Relaxed structures: InGaAlSb3

One point defect at a time was put into InGaAlSb3: In-on-Ga antisite; Ga-on-In antisite; In interstitial. The perfect cell has 30 atoms. Its lattice was held, and the atoms relaxed.

A neutral In-on-Ga antisite in InGaAlSb3 (Imm2), 30-atom cell, relaxed in PBEsol:
30
Lattice="-8.8688 4.4416 0 -4.4344 -8.8831 0 -6.6516 -2.2208 9.349" pbc="T T T"
Sb -6.617 -4.439 1.412
Sb -11.086 0 1.427
Sb -6.687 -0.003 1.412
Sb -10.961 -4.449 1.486
Sb -2.342 0.007 1.486
In -11.08 -6.689 3.125
In -6.657 -6.635 3.125
In -11.05 -2.211 3.128
In -6.652 -2.221 3.102
In -11.122 2.211 3.128
Sb -8.869 -6.662 4.814
Sb -13.32 -6.643 4.79
Sb -13.287 -2.24 4.79
Sb -8.844 -2.205 4.83
Sb -4.459 -2.236 4.83
Al -8.851 -8.88 6.283
Al -13.303 -4.442 6.295
Al -8.887 -4.445 6.283
Al -13.298 -0.031 6.278
Al -8.874 0.031 6.278
Sb -11.08 -8.769 7.737
Sb -15.526 -0.114 7.737
Sb -15.517 -4.471 7.8
Sb -11.089 -4.412 7.8
Sb -11.086 0 7.788
Ga -15.471 -6.68 9.285
Ga -11.065 -6.618 9.288
Ga -15.542 -2.265 9.288
Ga -11.135 -2.203 9.285
In -6.652 -2.221 9.298

A neutral Ga-on-In antisite in InGaAlSb3 (Imm2), 30-atom cell, relaxed in PBEsol:
30
Lattice="-8.8688 4.4416 0 -4.4344 -8.8831 0 -6.6516 -2.2208 9.349" pbc="T T T"
Sb -11.086 -4.442 1.432
Sb -11.088 0.026 1.418
Sb -6.649 -0.026 1.418
Sb -6.658 -4.544 1.49
Sb -2.21 0.103 1.49
In -11.051 -6.68 3.112
Ga -6.652 -6.662 3.099
In -6.67 -2.257 3.112
In -11.121 -2.203 3.112
In -11.068 2.257 3.112
Sb -8.758 -6.668 4.73
Sb -13.414 -2.215 4.73
Sb -13.276 -6.659 4.815
Sb -8.895 -2.224 4.815
Sb -4.434 -2.221 4.801
Al -8.838 -8.873 6.273
Al -8.862 -4.467 6.278
Al -13.31 -4.417 6.278
Al -13.334 -0.01 6.273
Al -8.869 0 6.299
Sb -11.068 -8.868 7.783
Sb -15.507 -4.459 7.815
Sb -11.086 -4.442 7.8
Sb -15.534 0.018 7.815
Sb -11.104 -0.015 7.783
Ga -11.091 -11.073 9.31
Ga -15.515 -6.693 9.31
Ga -11.108 -6.669 9.308
Ga -15.52 -2.221 9.288
Ga -11.064 -2.214 9.308

A neutral In interstitial in InGaAlSb3 (Imm2), 30-atom cell, relaxed in PBEsol:
31
Lattice="-8.8688 4.4416 0 -4.4344 -8.8831 0 -6.6516 -2.2208 9.349" pbc="T T T"
Sb -11.169 -4.453 1.314
Sb -6.863 -4.433 1.336
Sb -10.874 -0.008 1.336
Sb -6.569 0.012 1.314
Sb -2.217 0 1.297
In -11.086 -6.662 2.996
In -6.715 -6.708 3.02
Ga -4.434 -4.442 2.967
In -11.053 -2.276 3.031
In -6.685 -2.165 3.031
In -11.022 2.266 3.02
Sb -13.268 -6.684 4.728
Sb -8.904 -6.641 4.728
Sb -8.869 -2.221 4.747
Sb -13.326 -2.295 4.753
Sb -4.411 -2.146 4.753
Al -8.868 -8.804 6.237
Al -13.304 -4.52 6.237
Al -8.841 -4.434 6.193
Al -13.303 0 6.186
Al -8.896 -0.007 6.193
Sb -11.107 -9.002 7.642
Sb -11.065 -4.323 7.642
Sb -15.52 -4.442 7.7
Sb -15.508 -0.015 7.686
Sb -11.099 0.015 7.686
Ga -15.687 -6.66 9.132
Ga -15.353 -2.223 9.132
In -11.086 -6.662 9.168
Ga -6.687 -2.268 9.172
Ga -11.05 -2.173 9.172
